Relaxed structures: GaAl3O6

In GaAl3O6, one Ga atom in 4 was replaced by Si, Ge or Sn. All runs used one cell of 40 atoms, in which the atoms and the lattice relaxed.

Si substituting for Ga in GaAl3O6 (R3), 1 in 4, relaxed in LDA:
{"group": "R3", "cell": {"a": 9.586, "c": 13.002}, "sites": [["Al", "3a", 0, 0, 0.1471], ["Al", "3a", 0, 0, 0.3517], ["Al", "3a", 0, 0, 0.6456], ["Al", "9b", 0.0005, 0.5019, 0.3538], ["Al", "9b", 0.0013, 0.4988, 0.1466], ["Al", "9b", 0.0031, 0.503, 0.6519], ["Ga", "9b", 0.0033, 0.5034, 0.8617], ["O", "9b", 0.0106, 0.3336, 0.0775], ["O", "9b", 0.0108, 0.835, 0.0807], ["O", "9b", 0.0248, 0.1842, 0.5841], ["O", "9b", 0.0256, 0.6834, 0.5859], ["O", "9b", 0.1482, 0.1465, 0.7525], ["O", "9b", 0.157, 0.0149, 0.2497], ["O", "9b", 0.1622, 0.6745, 0.0802], ["O", "9b", 0.168, 0.0079, 0.9106], ["Si", "3a", 0, 0, 0.8496]]}

Ge substituting for Ga in GaAl3O6 (R3), 1 in 4, spin-polarized, relaxed in LDA:
{"group": "R3", "cell": {"a": 9.612, "c": 13.024}, "sites": [["Al", "3a", 0, 0, 0.1462], ["Al", "3a", 0, 0, 0.3515], ["Al", "3a", 0, 0, 0.6511], ["Al", "9b", 0.0007, 0.4996, 0.3523], ["Al", "9b", 0.0025, 0.5015, 0.1465], ["Al", "9b", 0.1675, 0.8317, 0.985], ["Ga", "9b", 0.1663, 0.3334, 0.1922], ["Ge", "3a", 0, 0, 0.8625], ["O", "9b", 0.0123, 0.8356, 0.0797], ["O", "9b", 0.0132, 0.3361, 0.0815], ["O", "9b", 0.0199, 0.1778, 0.5832], ["O", "9b", 0.0209, 0.6793, 0.5824], ["O", "9b", 0.1501, 0.4699, 0.5844], ["O", "9b", 0.1523, 0.0065, 0.25], ["O", "9b", 0.1602, 0.1559, 0.7452], ["O", "9b", 0.1655, 0.6776, 0.0803]]}

Sn substituting for Ga in GaAl3O6 (R3), 1 in 4, spin-polarized, relaxed in LDA:
{"group": "R3", "cell": {"a": 9.68, "c": 13.036}, "sites": [["Al", "3a", 0, 0, 0.145], ["Al", "3a", 0, 0, 0.3506], ["Al", "3a", 0, 0, 0.6513], ["Al", "9b", 0.0031, 0.4996, 0.3526], ["Al", "9b", 0.0066, 0.5034, 0.1463], ["Al", "9b", 0.1692, 0.8303, 0.9852], ["Ga", "9b", 0.1658, 0.3338, 0.193], ["O", "9b", 0.0116, 0.8356, 0.0777], ["O", "9b", 0.0154, 0.3378, 0.0821], ["O", "9b", 0.0182, 0.1738, 0.5833], ["O", "9b", 0.021, 0.6795, 0.5818], ["O", "9b", 0.1356, 0.4549, 0.5844], ["O", "9b", 0.1503, 0.0052, 0.2493], ["O", "9b", 0.1617, 0.1561, 0.7452], ["O", "9b", 0.1665, 0.678, 0.0796], ["Sn", "3a", 0, 0, 0.8723]]}
